Y4Hf3 (I4/mmm)

This crystal was derived from Y4Sc3 (I4/mmm) by replacing Sc by Hf.

PBEsol: plane-wave DFT (our DFT code), gave the structure
HSE06: hybrid DFT (our DFT code), relaxed for itself
PET-OMat-S: machine-learned potential, relaxed for itself
r2SCAN: meta-GGA DFT (our DFT code), relaxed for itself

Computing times, on virtual CPUs of a shared AMD EPYC server
Method | k-points | One run
PBEsol (our DFT code) | 11×11×11 | 60 s on 4 CPUs
r2SCAN (our DFT code) | 11×11×11 | 73 s on 1 CPU
r2SCAN (VASP) | 11×11×11 | not given
HSE06 (our DFT code) | 9×9×9 | 51 s on 16 CPUs
HSEsol (our DFT code) | 9×9×9 | 42 s on 16 CPUs
PET-OMat-S | n/a | under 1 s on 1 CPU
One run is the wall time to compute the 7-atom cell from scratch, at fixed geometry with those k-points, plus any analysis of its bands, orbitals and charges, which differs between methods.

HSE06 tends to make a metal's bands too wide and its moments too large, so a GGA is often nearer to measurement. The density of states is a broadened average over interpolated bands, and can be 20% or more from the value at the Fermi level itself.

Formation energy (eV/atom): PBEsol gives 0.126, HSE06 gives 0.162, PET-OMat-S gives 0.132, r2SCAN gives 0.151
Volume per atom (Å³): PBEsol gives 26.23, HSE06 gives 28.48, PET-OMat-S gives 27.49, r2SCAN gives 27.83
Bulk modulus (GPa): PBEsol gives 58, PET-OMat-S gives 51, r2SCAN gives 55
Density of states at E_F (states/eV per atom): PBEsol gives 1.56, HSE06 gives 0.97, r2SCAN gives 1.46
Shear modulus (GPa): PBEsol gives 29, PET-OMat-S gives 22, r2SCAN gives 24
Debye temperature from elasticity (K): PBEsol gives 212, PET-OMat-S gives 187, r2SCAN gives 197
Highest phonon at Γ (cm⁻¹): PBEsol gives 123, PET-OMat-S gives 118, r2SCAN gives 120

It has no band gap in PBEsol, and the states at the Fermi level are mainly Y d and Hf d. It has none in HSE06 or HSEsol either.

At 0 K, PBEsol finds no imaginary vibration at the zone centre. In PBEsol it is unstable against its elements.

{"space_group": "I4/mmm (No. 139)", "abc_angstrom": [3.283, 3.283, 34.07], "angles": [90, 90, 90], "sites": [["Hf", "2a", 0, 0, 0], ["Hf", "4e", 0, 0, 0.2797], ["Y", "4e", 0, 0, 0.1506], ["Y", "4e", 0, 0, 0.4326]]}